Relaxed structures: ZnO

In ZnO, every Zn atom was replaced by Mg or Ni. Each began in the structure of ZnO, and the atoms and the lattice relaxed within its symmetry.

NiO (P3m1), spin-polarized, unstable to distortion according to a learned potential, relaxed in BEEF-vdW (VASP):
{"group": "P3m1", "cell": {"a": 3.185, "c": 13.196}, "sites": [["Ni", "1a", 0, 0, 0.4014], ["Ni", "1a", 0, 0, 0.996], ["Ni", "1b", "1/3", "2/3", 0.1988], ["Ni", "1b", "1/3", "2/3", 0.599], ["Ni", "1c", "2/3", "1/3", 0.7981], ["O", "1a", 0, 0, 0.2512], ["O", "1a", 0, 0, 0.8482], ["O", "1b", "1/3", "2/3", 0.0497], ["O", "1b", "1/3", "2/3", 0.4504], ["O", "1c", "2/3", "1/3", 0.6496]]}

MgO (P3m1), held on the lattice of ZnO, relaxed in r2SCAN (our DFT code):
{"group": "P3m1", "cell": {"a": 3.225, "c": 13.103}, "sites": [["Mg", "1a", 0, 0, 0.0012], ["Mg", "1a", 0, 0, 0.3983], ["Mg", "1b", "1/3", "2/3", 0.2], ["Mg", "1b", "1/3", "2/3", 0.5989], ["Mg", "1c", "2/3", "1/3", 0.8001], ["O", "1a", 0, 0, 0.2481], ["O", "1a", 0, 0, 0.8498], ["O", "1b", "1/3", "2/3", 0.0498], ["O", "1b", "1/3", "2/3", 0.4475], ["O", "1c", "2/3", "1/3", 0.6486]]}
